Crystal record: Mg2InSn (Cmmm)

This crystal was modelled from In3Sn (Cmmm; itself made from In by substitution) by replacing 66.7% of the In by Mg in an ordered pattern.

Method
PBE: plane-wave DFT, gave the structure
PET-OMat-S: machine-learned potential, relaxed for itself

Computing times, on virtual CPUs of a shared Intel Xeon (Granite Rapids) server
Method | k-points | One run
PBE | 7×7×11 | 34 s on 1 CPU
PET-OMat-S | n/a | under 1 s on 1 CPU
One run is the wall time to compute the 4-atom cell from scratch, at fixed geometry with those k-points, plus any analysis of its bands, orbitals and charges, which differs between methods.

The density of states is a broadened average over interpolated bands, and can be 20% or more from the value at the Fermi level itself.

Structure
Orthorhombic, Cmmm (No. 65), with a = 6.663 Å, b = 8.708 Å, c = 3.291 Å
In 2a (0, 0, 0)
Mg 4f (1/4, 1/4, 1/2)
Sn 2b (0, 1/2, 0)

Properties
Property | PBE | PET-OMat-S
Formation energy (eV/atom) | −0.117 | −0.123
Volume per atom (Å³) | 23.87 | 23.76
Bulk modulus (GPa) | 43 | 43
Density of states within 0.4 eV of E_F (states/eV per atom) | 0.40 | n/a
Shear modulus (GPa) | 13 | 11

It has no band gap in PBE.

Stability
At 0 K, PBE finds no imaginary vibration at the zone centre. Its PBE energy of mixing from In3Sn and Mg3Sn in the Cmmm structure is −62 meV/atom.